Relaxed structures: Cu2O

The amount of F in strained Cu2O was varied, by putting it in place of one O atom in cells of 24 and 12 atoms. In each cell the atoms and the lattice normal to the strained plane relaxed.

Cu2O (P42/nnm), under +1.2% of biaxial strain in the (001) plane, relaxed in PBEsol (Quantum ESPRESSO):
{"group": "P4_2/nnm", "origin": 2, "cell": {"a": 4.276, "c": 4.13}, "sites": [["Cu", "4f", 0, 0, 0], ["O", "2b", 0.25, 0.75, 0.75]]}

F substituting for O in Cu2O (P42/nnm), under +1.2% of biaxial strain in the (001) plane, 12.5% F, relaxed in PBEsol (Quantum ESPRESSO):
{"group": "I-42m", "cell": {"a": 8.553, "c": 8.489}, "sites": [["Cu", "8i", 0.1147, 0.1147, 0.1399], ["Cu", "8i", 0.1345, 0.1345, 0.6347], ["Cu", "16j", 0.1146, 0.3603, 0.3852], ["F", "2b", 0, 0, 0.5], ["O", "2a", 0, 0, 0], ["O", "4c", 0, 0.5, 0], ["O", "8i", 0.2396, 0.2396, 0.2605]]}
